Crystal record: Li2AlInSeS3 (P1)

This crystal was modelled from AgAlSe2 (I-42d) by replacing 75% of the Se by S in an ordered pattern, then replacing Ag by Li, then replacing 50% of the Al by In in an ordered pattern.

How was it computed?
r2SCAN: meta-GGA DFT (our DFT code), gave the structure
HSE06: hybrid DFT (VASP), at the r2SCAN geometry
PBEsol: plane-wave DFT (our DFT code), relaxed for itself

Computing times, on virtual CPUs of a shared AMD EPYC server
Method | k-points | One run
r2SCAN (our DFT code) | 7×7×7 | 3 min on 1 CPU
PBEsol (our DFT code) | 7×7×7 | 2.9 min on 1 CPU
r2SCAN+D4 (our DFT code) | 7×7×7 | 3 min on 1 CPU
HSE06 (VASP) | 4×4×4 | not given
DD-RSH-CAM (our DFT code) | 4×4×4 | 3 min on 1 CPU
One run is the wall time to compute the 8-atom cell from scratch, at fixed geometry with those k-points, plus any analysis of its bands, orbitals and charges, which differs between methods. One run of DD-RSH-CAM (our DFT code) leaves out the run for its permittivity.

The formation energy's elemental references include the S8 molecule.

What does the calculation predict?
Property | r2SCAN | HSE06 | PBEsol
Band gap (eV) | 3.22 | 3.77 | 2.63
Formation energy (eV/atom) | −1.280 | n/a | −1.079
Volume per atom (Å³) | 22.09 | n/a | 21.73
Mean static permittivity | 7.3 | n/a | 7.8
Bulk modulus (GPa) | n/a | n/a | 41
Harmonic-mean electron mass (m_e) | 0.369 | n/a | 0.325

In r2SCAN the gap is direct; the valence edge is mainly S p and Se p. mBEEF in the program VASP has no result, as its relaxation didn't settle in 14 steps.

What is known of its stability?
At 0 K, r2SCAN finds no imaginary vibration at the zone centre.

Where are the atoms?
The crystal is triclinic (P1). Its primitive cell in POSCAR format:
Li2AlInSeS3
1.0
-2.8337 2.8474 5.3974
2.8526 -2.8966 5.435
2.8308 2.8938 -5.4247
In Al S Se Li
1 1 3 1 2
Direct
0.246 0.745 0.49
0.5033 0.4892 0.9971
0.6171 0.6103 0.4632
0.1479 0.1457 0.5288
0.8499 0.3752 0.9893
0.3862 0.865 0.0155
0.7676 0.2668 0.5201
0.9819 0.0027 0.9961